Relaxed structures: Ge2Si

One point defect at a time was put into Ge2Si: Ge vacancy (site 7 of 8); Si-on-Ge antisite (site 8 of 8); Si interstitial. The perfect cell has 36 atoms. Its lattice was held, and the atoms relaxed.

A neutral Ge vacancy (site 7 of 8) in Ge2Si (P3m1), 36-atom cell, spin-polarized, relaxed in PBE (GPAW):
{"group": "P31m", "cell": {"a": 6.939, "c": 19.578}, "sites": [["Ge", "1a", 0, 0, 0.0346], ["Ge", "1a", 0, 0, 0.1635], ["Ge", "1a", 0, 0, 0.558], ["Ge", "2b", "1/3", "2/3", 0.0353], ["Ge", "2b", "1/3", "2/3", 0.1637], ["Ge", "2b", "1/3", "2/3", 0.5433], ["Ge", "2b", "1/3", "2/3", 0.6707], ["Ge", "3c", 0, 0.3298, 0.8295], ["Ge", "3c", 0, 0.3336, 0.2084], ["Ge", "3c", 0, 0.3343, 0.3366], ["Ge", "3c", 0, 0.6701, 0.3816], ["Si", "3c", 0, 0.3029, 0.7043], ["Si", "3c", 0, 0.6655, 0.9936], ["Si", "3c", 0, 0.6666, 0.872], ["Si", "3c", 0, 0.6732, 0.5067]]}

A neutral Si-on-Ge antisite (site 8 of 8) in Ge2Si (P3m1), 36-atom cell, relaxed in PBE (GPAW):
{"group": "P31m", "cell": {"a": 6.939, "c": 19.578}, "sites": [["Ge", "1a", 0, 0, 0.207], ["Ge", "1a", 0, 0, 0.3342], ["Ge", "2b", "1/3", "2/3", 0.2073], ["Ge", "2b", "1/3", "2/3", 0.3343], ["Ge", "2b", "1/3", "2/3", 0.8344], ["Ge", "3c", 0, 0.3334, 0.3783], ["Ge", "3c", 0, 0.6662, 0.0359], ["Ge", "3c", 0, 0.6663, 0.1634], ["Ge", "3c", 0, 0.6672, 0.5429], ["Ge", "3c", 0, 0.6674, 0.6706], ["Si", "1a", 0, 0, 0.7128], ["Si", "1a", 0, 0, 0.8344], ["Si", "2b", "1/3", "2/3", 0.7105], ["Si", "3c", 0, 0.3276, 0.8744], ["Si", "3c", 0, 0.3324, 0.9952], ["Si", "3c", 0, 0.3336, 0.5023]]}

A neutral Si interstitial in Ge2Si (P3m1), 36-atom cell, relaxed in PBE (GPAW):
{"group": "P31m", "cell": {"a": 6.939, "c": 19.578}, "sites": [["Ge", "1a", 0, 0, 0.172], ["Ge", "1a", 0, 0, 0.543], ["Ge", "1a", 0, 0, 0.6698], ["Ge", "1a", 0, 0, 0.9207], ["Ge", "2b", "1/3", "2/3", 0.0424], ["Ge", "2b", "1/3", "2/3", 0.1694], ["Ge", "2b", "1/3", "2/3", 0.5437], ["Ge", "2b", "1/3", "2/3", 0.6705], ["Ge", "3c", 0, 0.3319, 0.8335], ["Ge", "3c", 0, 0.3338, 0.3383], ["Ge", "3c", 0, 0.3354, 0.2124], ["Ge", "3c", 0, 0.6671, 0.3812], ["Si", "1a", 0, 0, 0.0481], ["Si", "3c", 0, 0.3325, 0.7093], ["Si", "3c", 0, 0.6613, 0.879], ["Si", "3c", 0, 0.667, 0.5043], ["Si", "3c", 0, 0.6686, 0.0023]]}
